Tetragonal Ga2TeSe from first principles

This crystal was built from In2TeSe (P4/mmm; itself made from InTe by substitution) by replacing In by Ga.

r2SCAN: meta-GGA DFT (VASP), gave the structure
PBEsol: plane-wave DFT (ABINIT), relaxed for itself
PET-MAD-S 1.6: machine-learned potential, relaxed for itself
TPSS: meta-GGA DFT (VASP), relaxed for itself

Computing times, on virtual CPUs of a shared AMD EPYC server
Method | k-points | One run
r2SCAN (VASP) | 10×10×5 | not given
r2SCAN (GPAW) | 10×10×5 | 1.9 min on 2 CPUs
PBEsol (ABINIT) | 10×10×5 | not given
TPSS (VASP) | 10×10×5 | not given
PET-MAD-S 1.6 | n/a | under 1 s on 1 CPU
One run is the wall time to compute the 4-atom cell from scratch, at fixed geometry with those k-points, plus any analysis of its bands, orbitals and charges, which differs between methods.

A machine-learned potential finds that this structure, once disturbed, distorts and gains at least 317 meV per atom. The Fermi velocity is from interpolated bands, which at times puts it 10 to 20% too low. The density of states is a broadened average over interpolated bands, and can be 20% or more from the value at the Fermi level itself.

Formation energy (eV/atom): r2SCAN gives 0.073, PBEsol gives −0.038, PET-MAD-S 1.6 gives 0.087, TPSS gives −0.082
Volume per atom (Å³): r2SCAN gives 23.01, PBEsol gives 21.69, PET-MAD-S 1.6 gives 23.12, TPSS gives 22.81
Density of states at E_F (states/eV per atom): r2SCAN gives 0.39, PBEsol gives 0.44, TPSS gives 0.44
Mean Fermi velocity (10⁵ m/s): r2SCAN gives 8.4, PBEsol gives 8.3, TPSS gives 7.9

It has no band gap in r2SCAN, and the states at the Fermi level are mainly Te p, Ga s and Se p.

At 0 K, PET-MAD-S 1.6 finds it unstable, with imaginary vibration at the zone centre (down to 70i cm⁻¹). In r2SCAN it is unstable against its elements.

The crystal is tetragonal (P4/mmm). Its primitive cell in extended XYZ format, in Å:
4
Lattice="3.4932 0 0 0 3.4932 0 0 0 7.5441" pbc="T T T"
Se 1.747 1.747 0
Ga 0 0 5.978
Ga 0 0 1.566
Te 1.747 1.747 3.772